Tetragonal MgZrPd2 from first principles

The starting structure is a calculated one from the Open Quantum Materials Database.

Method
Our DFT code relaxed the cell in PBEsol, with our DFT code's soft PAW datasets, plane waves to 420 eV, Gaussian smearing of 0.1 eV. A copy was also relaxed with the machine-learned potential SevenNet-l3i5.

Computing times, on virtual CPUs of a shared AMD EPYC server
Method | k-points | One run
PBEsol (our DFT code) | 13×13×6 | 20 s on 1 CPU
v2-sregTM (VASP) | 13×13×6 | not given
r2SCAN (GPAW) | 13×13×6 | not given
HSE06 (our DFT code) | 11×11×5 | 40 s on 4 CPUs
SevenNet-l3i5 | n/a | under 1 s on 1 CPU
PBEsol+DMFT (w2dynamics) | 16×16×6 | not given
One run is the wall time to compute the 4-atom cell from scratch, at fixed geometry with those k-points, plus any analysis of its bands, orbitals and charges, which differs between methods. DMFT's k-points and times are for primitive cells, which can have fewer atoms, and one run covers its bands and all the iterations of its loop.

PBEsol: This metal's shear constants change too much with the k-mesh or smearing to give. The plasma energy is the unscreened one, from the bands' slopes on the Fermi surface, which was sampled on a fine grid of its own, and not on the k-mesh. It is not the plasmon's energy, which is shifted by transitions between bands. Among metals that have been measured, Drude fits to optical data mostly come within 10% of such values for simple and noble metals. They are up to about 40% lower for transition metals and their compounds, and lower still for strongly correlated ones. The mean over directions is a root mean square. The product ρλ of resistivity and mean free path follows from the Fermi surface alone, which was sampled on a fine grid of its own, and not on the k-mesh. It assumes one mean free path λ for all electrons, and gives neither ρ nor λ by itself. The smaller it is, the less resistivity a thin film's or wire's surfaces add. As a guide to real films it is rough: among metals that have been measured, fits to resistivity against thickness match it for some, and are larger for most, at times tenfold. The mean over directions is a harmonic one.

Structure
The crystal is tetragonal (P4/mmm). Its primitive cell in fractional coordinates:
a, b, c = 3.05, 3.05, 7.177 Å; α, β, γ = 90°, 90°, 90°
Mg 0 0 0
Zr 0 0 0.5
Pd 0.5 0.5 0.2372
Pd 0.5 0.5 0.7628

Properties
Method | Formation energy (eV/atom) | Volume per atom (Å³) | Drude plasma energy (mean over directions), in eV | Resistivity times mean free path, ρλ (mean over directions), in 10⁻¹⁶ Ω m²
PBEsol | −0.664 | 16.70 | 5.52 | 9.0
SevenNet-l3i5 | −0.649 | 17.79 | n/a | n/a

It has no band gap in PBEsol. It has none in HSE06 either. r2SCAN in the program VASP has no result, as it relaxes the parent to another structure. Dynamical mean-field theory (PBEsol+DMFT in w2dynamics; U = 5.1 eV and J = 0.7 eV on Pd d) describes the paramagnet at 600 K. Such results depend on U and J. The paramagnet is a Fermi liquid. It has a mass enhancement of 1.0 and no large unscreened d moment.

Stability
At 0 K, SevenNet-l3i5 finds no imaginary vibration in a supercell of 64 atoms.